Relaxed structures: Ca2ScNbO6

In Ca2ScNbO6, every Ca atom was replaced by Ba or Pb. Each began in the structure of Ca2ScNbO6, and the atoms and the lattice relaxed within its symmetry.

Pb2ScNbO6 (P4/mmm), held on the lattice of Ca2ScNbO6, relaxed in PBEsol (VASP):
{"group": "P4/mmm", "cell": {"a": 3.987, "c": 8.031}, "sites": [["Nb", "1d", 0.5, 0.5, 0.5], ["O", "2e", 0, 0.5, 0.5], ["O", "2f", 0, 0.5, 0], ["O", "2h", 0.5, 0.5, 0.2591], ["Pb", "2g", 0, 0, 0.2218], ["Sc", "1c", 0.5, 0.5, 0]]}
